Computed properties of BiFeO2S (P4mm)

This crystal was modelled from BiCoO2S (P4mm; itself made from BiCoO3 by substitution) by replacing Co by Fe.

Our DFT code relaxed the cell in PBE, with our DFT code's soft PAW datasets, plane waves to 420 eV, Gaussian smearing of 0.1 eV. That geometry also served for r2SCAN+rVV10 (our DFT code) and AM05 (VASP). A copy was also relaxed with the machine-learned potential MACE-MPA-0.

Computing times, on virtual CPUs of a shared Intel Xeon (Granite Rapids) server
Method | k-points | One run
PBE (our DFT code) | 9×9×7 | 82 s on 1 CPU
r2SCAN+rVV10 (our DFT code) | 9×9×7 | 2 min on 1 CPU
HSEsol (our DFT code) | 5×5×4 | 1.8 min on 2 CPUs
MACE-MPA-0 | n/a | under 1 s on 1 CPU
One run is the wall time to compute the 5-atom cell from scratch, at fixed geometry with those k-points, plus any analysis of its bands, orbitals and charges, which differs between methods.

The density of states is a broadened average over interpolated bands, and can be 20% or more from the value at the Fermi level itself. The orbitals' densities at the program's own Fermi level add up to more than the PBE density of states. Two such values in three are over 10% too low, and some by half. Spin-orbit coupling is left out of the properties listed below, though the crystal holds Bi. The formation energy's elemental references include the S8 molecule. Bulk BiFeO2S was computed with parallel spins. At its relaxed geometry under PBE, the lower of two antiparallel starts ends about 315 meV per magnetic atom lower, so the moment, gap and stability given are not the ground state's.

Tetragonal, P4mm (No. 99), with a = 3.843 Å, c = 5.721 Å
O 2c (0, 1/2, 0.726)
S 1b (1/2, 1/2, 0.212)
Fe 1b (1/2, 1/2, 0.602)
Bi 1a (0, 0, 0.962)

Property | Method and value
Band gap (eV) | PBE gives 0.00, r2SCAN+rVV10 gives 0.79, AM05 gives 0.00
Formation energy (eV/atom) | PBE gives −0.886
Spin moment per atom (μB) | PBE gives 0.98, r2SCAN+rVV10 gives 1.00, AM05 gives 0.97
Volume per atom (Å³) | PBE gives 16.90, MACE-MPA-0 gives 16.79
Bulk modulus (GPa) | MACE-MPA-0 gives 114
Density of states at E_F (states/eV per atom) | PBE gives 0.25, AM05 gives 0.32

It has no band gap in PBE, and the states at the Fermi level are mainly Fe d.

At 0 K, MACE-MPA-0 finds no imaginary vibration in a supercell of 40 atoms.